CuAsF4 (R-3m)

CuAsF4 was modelled from CuSbF4 (R-3m; itself made from HgF2 by substitution) by replacing Sb by As.

r2SCAN: meta-GGA DFT (VASP), gave the structure
HSE03: hybrid DFT (VASP), at the r2SCAN geometry
PBE: plane-wave DFT (Quantum ESPRESSO), relaxed for itself
SevenNet-0: machine-learned potential, relaxed for itself

Computing times, on virtual CPUs of a shared server
Method | k-points | One run
r2SCAN (VASP) | 8×8×8 | not given
PBE (Quantum ESPRESSO) | 8×8×8 | 3.3 min on 1 CPU
TPSS (VASP) | 8×8×8 | not given
HSE03 (VASP) | 4×4×4 | not given
SevenNet-0 | n/a | under 1 s on 1 CPU
One run is the wall time to compute the 6-atom cell from scratch, at fixed geometry with those k-points, plus any analysis of its bands, orbitals and charges, which differs between methods.

A machine-learned potential finds that this structure, once disturbed, distorts and gains at least 224 meV per atom.

The crystal is trigonal (R-3m). Its primitive cell in extended XYZ format, in Å:
6
Lattice="-1.9251 3.3343 0 1.9251 3.3343 0 -1.9251 -1.1114 -5.5985" pbc="T T T"
F 0 2.223 -3.394
F -1.925 1.111 -4.783
F 0 4.446 -0.815
F -1.925 3.334 -2.205
Cu 0 0 0
As -1.925 1.111 -2.799

Cu has 8 F at 2.20 to 2.37 Å; As has 8 F at 1.98 to 2.30 Å.

Method | Band gap (eV) | Formation energy (eV/atom) | Volume per atom (Å³) | Harmonic-mean electron mass (m_e)
r2SCAN | 0.83 | −1.578 | 11.98 | 1.242
HSE03 | 1.84 | n/a | n/a | n/a
PBE | 0.69 | −1.442 | 12.66 | 1.171
SevenNet-0 | n/a | −1.495 | 12.52 | n/a

In r2SCAN the gap is indirect; the valence edge is mainly Cu d; the conduction edge is mainly As p and F p.

At 0 K, SevenNet-0 finds it unstable against strain.